Relaxed structures: AlPO4

Shear strain was applied to AlPO4 between [0001] and [11-20]. The strain is the decrease of the right angle between them, in hundredths of a radian. Only the atoms relaxed in the strained cells.

AlPO4 (P3221), relaxed in PBE (VASP):
{"group": "P3_221", "cell": {"a": 5.061, "c": 11.17}, "sites": [["Al", "3a", 0, 0.4737, "1/3"], ["O", "6c", 0.1388, 0.7211, 0.7355], ["O", "6c", 0.1723, 0.7546, 0.2223], ["P", "3b", 0, 0.4742, "5/6"]]}

AlPO4 (P3221), +2.25% shear strain between [0001] and [11-20], relaxed in PBE (VASP):
18
Lattice="0.0284 2.5302 -4.3824 0.0284 2.5302 4.3824 11.1688 0.1259 0" pbc="T T T"
O 2.962 2.208 -2.587
O 8.714 2.438 -2.579
Al 3.764 3.745 -2.321
P 9.347 3.817 -2.313
P 1.872 1.239 -2.089
Al 7.459 1.307 -2.093
O 10.405 3.742 -1.2
O 4.96 3.603 -1.051
O 1.293 1.721 -0.747
O 6.743 1.87 -0.597
Al 0.031 2.663 0.028
P 5.619 2.723 0.021
O 4.565 1.781 0.629
O 9.988 1.759 0.768
O 6.213 3.658 1.092
O 0.779 3.691 1.238
O 8.222 2.269 2.515
O 2.509 2.377 2.522

AlPO4 (P3221), +4.5% shear strain between [0001] and [11-20], relaxed in PBE (VASP):
18
Lattice="0.0568 2.5302 -4.3824 0.0568 2.5302 4.3824 11.1688 0.2517 0" pbc="T T T"
O 2.971 2.242 -2.62
O 8.739 2.536 -2.607
Al 3.806 3.762 -2.335
P 9.387 3.906 -2.319
P 1.884 1.278 -2.103
Al 7.472 1.419 -2.111
O 10.403 3.827 -1.171
O 4.952 3.635 -1.023
O 1.343 1.762 -0.747
O 6.803 1.979 -0.591
P 5.653 2.785 0.043
Al 0.064 2.66 0.056
O 4.644 1.799 0.656
O 10.052 1.84 0.788
O 6.223 3.748 1.105
O 0.795 3.727 1.247
O 2.536 2.41 2.491
O 8.232 2.367 2.477

AlPO4 (P3221), +6.75% shear strain between [0001] and [11-20], relaxed in PBE (VASP):
18
Lattice="0.0853 2.5302 -4.3824 0.0853 2.5302 4.3824 11.1688 0.3776 0" pbc="T T T"
O 2.982 2.267 -2.654
O 8.762 2.649 -2.639
Al 3.849 3.766 -2.337
P 9.428 4.007 -2.332
P 1.893 1.307 -2.129
Al 7.487 1.543 -2.127
O 10.411 3.919 -1.159
O 4.906 3.65 -0.956
O 1.382 1.789 -0.759
O 6.862 2.106 -0.59
Al 0.096 2.656 0.068
P 5.687 2.844 0.082
O 4.758 1.797 0.721
O 10.107 1.936 0.797
O 6.234 3.842 1.127
O 0.817 3.76 1.237
O 2.558 2.432 2.443
O 8.251 2.482 2.442
